Relaxed structures: Ga3AlP2Sb2

In Ga3AlP2Sb2, one Ga atom in 12 (site 1 of 3) was replaced by Zn, Ge or Cd. All runs used one cell of 32 atoms, in which the atoms and the lattice relaxed.

Ga3AlP2Sb2 (R3m), relaxed in HSE06:
{"group": "R3m", "cell": {"a": 4.108, "c": 40.411}, "sites": [["Al", "3a", 0, 0, 0.754], ["Ga", "3a", 0, 0, 0.2538], ["Ga", "3a", 0, 0, 0.4968], ["Ga", "3a", 0, 0, 0.9964], ["P", "3a", 0, 0, 0.3122], ["P", "3a", 0, 0, 0.8126], ["Sb", "3a", 0, 0, 0.0619], ["Sb", "3a", 0, 0, 0.5623]]}

Ga3AlP2Sb2 (R3m), relaxed in HISS:
{"group": "R3m", "cell": {"a": 4.082, "c": 40.172}, "sites": [["Al", "3a", 0, 0, 0.754], ["Ga", "3a", 0, 0, 0.2537], ["Ga", "3a", 0, 0, 0.497], ["Ga", "3a", 0, 0, 0.9963], ["P", "3a", 0, 0, 0.3121], ["P", "3a", 0, 0, 0.8127], ["Sb", "3a", 0, 0, 0.0618], ["Sb", "3a", 0, 0, 0.5624]]}

Zn substituting for Ga (site 1 of 3) in Ga3AlP2Sb2 (R3m), 1 in 12, relaxed in r2SCAN:
{"group": "R3m", "cell": {"a": 8.155, "c": 40.677}, "sites": [["Al", "3a", 0, 0, 0.2457], ["Al", "9b", 0.1692, 0.3384, 0.5788], ["Ga", "3a", 0, 0, 0.5034], ["Ga", "3a", 0, 0, 0.7451], ["Ga", "9b", 0.0001, 0.5, 0.5028], ["Ga", "9b", 0.0057, 0.5029, 0.0046], ["Ga", "9b", 0.1682, 0.3364, 0.0781], ["P", "3a", 0, 0, 0.1874], ["P", "3a", 0, 0, 0.6874], ["P", "9b", 0, 0.5, 0.1873], ["P", "9b", 0.0007, 0.5004, 0.6875], ["Sb", "3a", 0, 0, 0.4386], ["Sb", "3a", 0, 0, 0.9402], ["Sb", "9b", 0.1673, 0.3345, 0.7709], ["Sb", "9b", 0.1674, 0.3347, 0.2722], ["Zn", "3a", 0, 0, 0.0055]]}

Zn substituting for Ga (site 1 of 3) in Ga3AlP2Sb2 (R3m), 1 in 12, relaxed in PBEsol:
{"group": "R3m", "cell": {"a": 8.118, "c": 40.597}, "sites": [["Al", "3a", 0, 0, 0.2456], ["Al", "9b", 0.1696, 0.3392, 0.5786], ["Ga", "3a", 0, 0, 0.5035], ["Ga", "3a", 0, 0, 0.745], ["Ga", "9b", 0.0054, 0.5027, 0.0048], ["Ga", "9b", 0.1667, 0.3335, 0.8362], ["Ga", "9b", 0.1683, 0.3366, 0.0779], ["P", "3a", 0, 0, 0.1872], ["P", "3a", 0, 0, 0.6874], ["P", "9b", 0.0019, 0.5009, 0.6873], ["P", "9b", 0.1667, 0.3335, 0.5204], ["Sb", "3a", 0, 0, 0.4387], ["Sb", "3a", 0, 0, 0.9408], ["Sb", "9b", 0.1674, 0.3348, 0.771], ["Sb", "9b", 0.1677, 0.3353, 0.2724], ["Zn", "3a", 0, 0, 0.0058]]}

Zn substituting for Ga (site 1 of 3) in Ga3AlP2Sb2 (R3m), 1 in 12, relaxed in HSE06:
{"group": "R3m", "cell": {"a": 8.162, "c": 40.732}, "sites": [["Al", "3a", 0, 0, 0.2457], ["Al", "9b", 0.169, 0.338, 0.5788], ["Ga", "3a", 0, 0, 0.5035], ["Ga", "3a", 0, 0, 0.7451], ["Ga", "9b", 0, 0.5, 0.503], ["Ga", "9b", 0.0057, 0.5029, 0.0046], ["Ga", "9b", 0.1683, 0.3365, 0.078], ["P", "3a", 0, 0, 0.1875], ["P", "3a", 0, 0, 0.6874], ["P", "9b", 0.0002, 0.5001, 0.1873], ["P", "9b", 0.1669, 0.3337, 0.0208], ["Sb", "3a", 0, 0, 0.4388], ["Sb", "3a", 0, 0, 0.9398], ["Sb", "9b", 0.1673, 0.3346, 0.7711], ["Sb", "9b", 0.1674, 0.3348, 0.2721], ["Zn", "3a", 0, 0, 0.0052]]}

Ge substituting for Ga (site 1 of 3) in Ga3AlP2Sb2 (R3m), 1 in 12, relaxed in r2SCAN:
{"group": "R3m", "cell": {"a": 8.263, "c": 40.189}, "sites": [["Al", "3a", 0, 0, 0.2457], ["Al", "9b", 0.0006, 0.5003, 0.2462], ["Ga", "3a", 0, 0, 0.5037], ["Ga", "3a", 0, 0, 0.7461], ["Ga", "9b", 0.0002, 0.5001, 0.5032], ["Ga", "9b", 0.0004, 0.5002, 0.0035], ["Ga", "9b", 0.1671, 0.3342, 0.0797], ["Ge", "3a", 0, 0, 0.0055], ["P", "3a", 0, 0, 0.1869], ["P", "3a", 0, 0, 0.6875], ["P", "9b", 0.1673, 0.3345, 0.5207], ["P", "9b", 0.1707, 0.3415, 0.021], ["Sb", "3a", 0, 0, 0.4377], ["Sb", "3a", 0, 0, 0.9386], ["Sb", "9b", 0.0002, 0.5001, 0.4372], ["Sb", "9b", 0.0008, 0.5004, 0.9378]]}

Ge substituting for Ga (site 1 of 3) in Ga3AlP2Sb2 (R3m), 1 in 12, relaxed in PBEsol:
{"group": "R3m", "cell": {"a": 8.232, "c": 40.084}, "sites": [["Al", "3a", 0, 0, 0.7545], ["Al", "9b", 0.1669, 0.3339, 0.0872], ["Ga", "3a", 0, 0, 0.2539], ["Ga", "3a", 0, 0, 0.4962], ["Ga", "9b", 0.0006, 0.5003, 0.2537], ["Ga", "9b", 0.1667, 0.3334, 0.3297], ["Ga", "9b", 0.1668, 0.3336, 0.83], ["Ge", "3a", 0, 0, 0.9944], ["P", "3a", 0, 0, 0.3126], ["P", "3a", 0, 0, 0.8133], ["P", "9b", 0.0012, 0.5006, 0.8129], ["P", "9b", 0.0075, 0.5037, 0.3124], ["Sb", "3a", 0, 0, 0.0612], ["Sb", "3a", 0, 0, 0.5623], ["Sb", "9b", 0.1668, 0.3336, 0.8959], ["Sb", "9b", 0.1671, 0.3342, 0.3954]]}

Ge substituting for Ga (site 1 of 3) in Ga3AlP2Sb2 (R3m), 1 in 12, relaxed in HSE06:
{"group": "R3m", "cell": {"a": 8.268, "c": 40.21}, "sites": [["Al", "3a", 0, 0, 0.2457], ["Al", "9b", 0.0004, 0.5002, 0.2463], ["Ga", "3a", 0, 0, 0.5038], ["Ga", "3a", 0, 0, 0.7461], ["Ga", "9b", 0.0002, 0.5001, 0.5033], ["Ga", "9b", 0.0004, 0.5002, 0.0034], ["Ga", "9b", 0.1671, 0.3342, 0.0797], ["Ge", "3a", 0, 0, 0.0055], ["P", "3a", 0, 0, 0.187], ["P", "3a", 0, 0, 0.6874], ["P", "9b", 0.1672, 0.3345, 0.5208], ["P", "9b", 0.1704, 0.3408, 0.0208], ["Sb", "3a", 0, 0, 0.4378], ["Sb", "3a", 0, 0, 0.9386], ["Sb", "9b", 0.0001, 0.5001, 0.4373], ["Sb", "9b", 0.0008, 0.5004, 0.9377]]}

Cd substituting for Ga (site 1 of 3) in Ga3AlP2Sb2 (R3m), 1 in 12, relaxed in r2SCAN:
{"group": "R3m", "cell": {"a": 8.204, "c": 40.793}, "sites": [["Al", "3a", 0, 0, 0.2458], ["Al", "9b", 0.167, 0.334, 0.5783], ["Cd", "3a", 0, 0, 0.0047], ["Ga", "3a", 0, 0, 0.5034], ["Ga", "3a", 0, 0, 0.7452], ["Ga", "9b", 0.0063, 0.5032, 0.0048], ["Ga", "9b", 0.1667, 0.3334, 0.8362], ["Ga", "9b", 0.1693, 0.3386, 0.0787], ["P", "3a", 0, 0, 0.1875], ["P", "3a", 0, 0, 0.6876], ["P", "9b", 0.0015, 0.5007, 0.187], ["P", "9b", 0.1729, 0.3459, 0.0218], ["Sb", "3a", 0, 0, 0.4393], ["Sb", "3a", 0, 0, 0.9366], ["Sb", "9b", 0.1672, 0.3343, 0.2722], ["Sb", "9b", 0.1672, 0.3344, 0.7708]]}

Cd substituting for Ga (site 1 of 3) in Ga3AlP2Sb2 (R3m), 1 in 12, relaxed in PBEsol:
{"group": "R3m", "cell": {"a": 8.167, "c": 40.706}, "sites": [["Al", "3a", 0, 0, 0.2457], ["Al", "9b", 0.1671, 0.3342, 0.5782], ["Cd", "3a", 0, 0, 0.0049], ["Ga", "3a", 0, 0, 0.5035], ["Ga", "3a", 0, 0, 0.7452], ["Ga", "9b", 0.0058, 0.5029, 0.0049], ["Ga", "9b", 0.1668, 0.3336, 0.8363], ["Ga", "9b", 0.1693, 0.3387, 0.0786], ["P", "3a", 0, 0, 0.1873], ["P", "3a", 0, 0, 0.6875], ["P", "9b", 0.0013, 0.5006, 0.1868], ["P", "9b", 0.1722, 0.3444, 0.0216], ["Sb", "3a", 0, 0, 0.4394], ["Sb", "3a", 0, 0, 0.9372], ["Sb", "9b", 0.1673, 0.3346, 0.2724], ["Sb", "9b", 0.1673, 0.3347, 0.771]]}

Cd substituting for Ga (site 1 of 3) in Ga3AlP2Sb2 (R3m), 1 in 12, relaxed in HSE06:
{"group": "R3m", "cell": {"a": 8.207, "c": 40.844}, "sites": [["Al", "3a", 0, 0, 0.2459], ["Al", "9b", 0.1669, 0.3338, 0.5783], ["Cd", "3a", 0, 0, 0.0044], ["Ga", "3a", 0, 0, 0.5035], ["Ga", "3a", 0, 0, 0.7452], ["Ga", "9b", 0.0063, 0.5031, 0.0047], ["Ga", "9b", 0.1667, 0.3334, 0.8364], ["Ga", "9b", 0.1693, 0.3385, 0.0787], ["P", "3a", 0, 0, 0.1876], ["P", "3a", 0, 0, 0.6875], ["P", "9b", 0.0015, 0.5007, 0.1871], ["P", "9b", 0.1728, 0.3456, 0.0218], ["Sb", "3a", 0, 0, 0.4394], ["Sb", "3a", 0, 0, 0.9364], ["Sb", "9b", 0.1672, 0.3343, 0.2721], ["Sb", "9b", 0.1672, 0.3344, 0.771]]}

Cd substituting for Ga (site 1 of 3) in Ga3AlP2Sb2 (R3m), 1 in 12, relaxed in HISS:
{"group": "R3m", "cell": {"a": 8.157, "c": 40.61}, "sites": [["Al", "3a", 0, 0, 0.2458], ["Al", "9b", 0.1667, 0.3335, 0.5783], ["Cd", "3a", 0, 0, 0.0044], ["Ga", "3a", 0, 0, 0.5033], ["Ga", "3a", 0, 0, 0.7453], ["Ga", "9b", 0.0061, 0.503, 0.0048], ["Ga", "9b", 0.1667, 0.3334, 0.8363], ["Ga", "9b", 0.1691, 0.3383, 0.0787], ["P", "3a", 0, 0, 0.1874], ["P", "3a", 0, 0, 0.6876], ["P", "9b", 0.0015, 0.5008, 0.1869], ["P", "9b", 0.173, 0.3461, 0.0219], ["Sb", "3a", 0, 0, 0.4393], ["Sb", "3a", 0, 0, 0.9364], ["Sb", "9b", 0.1671, 0.3342, 0.2723], ["Sb", "9b", 0.1672, 0.3343, 0.771]]}
